Relaxed structures: SrRh2As2

Films of SrRh2As2 with (101) faces were cut to different thicknesses. Each has the bulk's composition, and bare surfaces. The in-plane lattice was held at the bulk's, and all atoms relaxed.

SrRh2As2 (I4/mmm), relaxed in r2SCAN:
{"group": "I4/mmm", "cell": {"a": 4.05, "c": 12.139}, "sites": [["As", "4e", 0, 0, 0.3632], ["Rh", "4d", 0, 0.5, 0.25], ["Sr", "2a", 0, 0, 0]]}

SrRh2As2 (I4/mmm), relaxed in PBEsol:
{"group": "I4/mmm", "cell": {"a": 4.027, "c": 11.87}, "sites": [["As", "4e", 0, 0, 0.3661], ["Rh", "4d", 0, 0.5, 0.25], ["Sr", "2a", 0, 0, 0]]}

The (101) surface of SrRh2As2 (I4/mmm), 7.6 Å film, relaxed in r2SCAN:
10
Lattice="4.0514 0 0 -2.0257 6.3944 0 0 0 19.5982" pbc="T T F"
As 2.026 2 6.476
Rh 0 2.788 7.345
Sr 2.026 5.428 7.392
Rh 2.026 1.818 8.989
As 0 2.905 9.71
As 0 5.967 9.888
Rh 0 0.659 10.609
Sr 2.026 3.444 12.206
Rh 0 6.084 12.253
As 0 0.478 13.123

The (101) surface of SrRh2As2 (I4/mmm), 7.6 Å film, relaxed in PBEsol:
10
Lattice="4.0273 0 0 -2.0136 6.2672 0 0 0 19.5982" pbc="T T F"
As 2.014 1.942 6.486
Rh 0 2.747 7.351
Sr 2.014 5.372 7.39
Rh 2.014 1.785 8.99
As 0 2.889 9.712
As 0 5.806 9.887
Rh 0 0.643 10.608
Sr 2.014 3.324 12.208
Rh 0 5.948 12.248
As 0 0.486 13.112

The (101) surface of SrRh2As2 (I4/mmm), 11.4 Å film, relaxed in r2SCAN:
15
Lattice="4.0514 0 0 -2.0257 6.3944 0 0 0 23.409" pbc="T T F"
As 2.026 1.253 6.436
Rh 0 2.272 7.107
Sr 2.026 5.304 7.539
Rh 2.026 1.69 8.921
As 0 2.945 9.35
As 0 6.08 10.23
Rh 0 0.945 10.785
Sr 2.026 3.783 11.704
Rh 2.026 0.226 12.624
As 0 1.486 13.179
As 0 4.621 14.059
Rh 2.026 5.876 14.488
Sr 2.026 2.262 15.87
Rh 0 5.294 16.302
As 2.026 6.313 16.973

The (101) surface of SrRh2As2 (I4/mmm), 11.4 Å film, relaxed in PBEsol:
15
Lattice="4.0273 0 0 -2.0136 6.2672 0 0 0 23.409" pbc="T T F"
As 2.014 1.37 6.447
Rh 0 2.364 7.149
Sr 2.014 5.263 7.546
Rh 2.014 1.708 8.939
As 0 2.96 9.406
As 0 5.951 10.215
Rh 0 0.939 10.793
Sr 2.014 3.708 11.704
Rh 2.014 0.21 12.616
As 0 1.465 13.194
As 0 4.455 14.003
Rh 2.014 5.707 14.47
Sr 2.014 2.152 15.863
Rh 0 5.052 16.26
As 2.014 6.045 16.962

The (101) surface of SrRh2As2 (I4/mmm), 15.2 Å film, relaxed in r2SCAN:
20
Lattice="4.0514 0 0 -2.0257 6.3944 0 0 0 27.2198" pbc="T T F"
As 2.026 1.321 6.423
Rh 0 2.316 7.123
Sr 2.026 5.308 7.505
Rh 2.026 1.694 8.925
As 0 2.931 9.381
As 0 6.044 10.191
Rh 0 0.891 10.755
Sr 2.026 3.847 11.704
Rh 2.026 0.228 12.626
As 0 1.543 13.087
As 0 4.717 14.133
Rh 2.026 6.033 14.594
Sr 2.026 2.413 15.516
Rh 0 5.37 16.465
As 0 0.217 17.028
As 0 3.329 17.839
Rh 2.026 4.566 18.295
Sr 2.026 0.953 19.715
Rh 0 3.944 20.096
As 2.026 4.939 20.797

The (101) surface of SrRh2As2 (I4/mmm), 15.2 Å film, relaxed in PBEsol:
20
Lattice="4.0273 0 0 -2.0136 6.2672 0 0 0 27.2198" pbc="T T F"
As 2.014 1.501 6.457
Rh 0 2.458 7.196
Sr 2.014 5.289 7.52
Rh 2.014 1.743 8.964
As 0 2.975 9.473
As 0 5.93 10.177
Rh 0 0.886 10.761
Sr 2.014 3.798 11.742
Rh 2.014 0.224 12.622
As 0 1.541 13.088
As 0 4.595 14.132
Rh 2.014 5.912 14.597
Sr 2.014 2.337 15.478
Rh 0 5.25 16.458
As 0 0.206 17.043
As 0 3.161 17.747
Rh 2.014 4.393 18.256
Sr 2.014 0.846 19.7
Rh 0 3.678 20.023
As 2.014 4.635 20.763

The (101) surface of SrRh2As2 (I4/mmm), 19.1 Å film, relaxed in r2SCAN:
25
Lattice="4.0514 0 0 -2.0257 6.3944 0 0 0 31.0306" pbc="T T F"
As 2.026 1.113 6.411
Rh 0 2.144 7.068
Sr 2.026 5.207 7.517
Rh 2.026 1.617 8.893
As 0 2.872 9.298
As 0 6.014 10.225
Rh 0 0.879 10.748
Sr 2.026 3.808 11.667
Rh 2.026 0.222 12.632
As 0 1.535 13.079
As 0 4.683 14.121
Rh 2.026 5.99 14.558
Sr 2.026 2.477 15.515
Rh 0 5.359 16.472
As 0 0.271 16.91
As 0 3.419 17.951
Rh 2.026 4.733 18.398
Sr 2.026 1.147 19.363
Rh 0 4.076 20.283
As 2.026 5.335 20.806
As 0 2.083 21.732
Rh 2.026 3.338 22.138
Sr 0 6.142 23.513
Rh 0 2.811 23.963
As 2.026 3.842 24.619

The (101) surface of SrRh2As2 (I4/mmm), 19.1 Å film, relaxed in PBEsol:
25
Lattice="4.0273 0 0 -2.0136 6.2672 0 0 0 31.0306" pbc="T T F"
As 2.014 1.434 6.457
Rh 0 2.41 7.177
Sr 2.014 5.278 7.535
Rh 2.014 1.731 8.959
As 0 2.972 9.444
As 0 5.942 10.205
Rh 0 0.911 10.777
Sr 2.014 3.799 11.724
Rh 2.014 0.241 12.637
As 0 1.555 13.11
As 0 4.574 14.121
Rh 2.014 5.875 14.562
Sr 2.014 2.428 15.515
Rh 0 5.248 16.468
As 0 0.282 16.91
As 0 3.301 17.921
Rh 2.014 4.615 18.394
Sr 2.014 1.057 19.307
Rh 0 3.945 20.253
As 2.014 5.181 20.826
As 0 1.885 21.586
Rh 2.014 3.125 22.071
Sr 0 5.845 23.496
Rh 0 2.446 23.854
As 2.014 3.422 24.573
